Relaxed structures: InAl5N5Sb

In InAl5N5Sb, every Al atom was replaced by B or Sc. Each began in the structure of InAl5N5Sb, and the atoms and the lattice relaxed within its symmetry.

InAl5N5Sb (P3m1), unstable to distortion according to a learned potential, relaxed in rVV10:
{"group": "P3m1", "cell": {"a": 3.2, "c": 19.416}, "sites": [["Al", "1b", "1/3", "2/3", 0.7302], ["Al", "1b", "1/3", "2/3", 0.9883], ["Al", "1c", "2/3", "1/3", 0.1172], ["Al", "1c", "2/3", "1/3", 0.5999], ["Al", "1c", "2/3", "1/3", 0.8592], ["In", "1b", "1/3", "2/3", 0.2659], ["N", "1b", "1/3", "2/3", 0.0861], ["N", "1b", "1/3", "2/3", 0.828], ["N", "1c", "2/3", "1/3", 0.2138], ["N", "1c", "2/3", "1/3", 0.6994], ["N", "1c", "2/3", "1/3", 0.957], ["Sb", "1b", "1/3", "2/3", 0.4151]]}
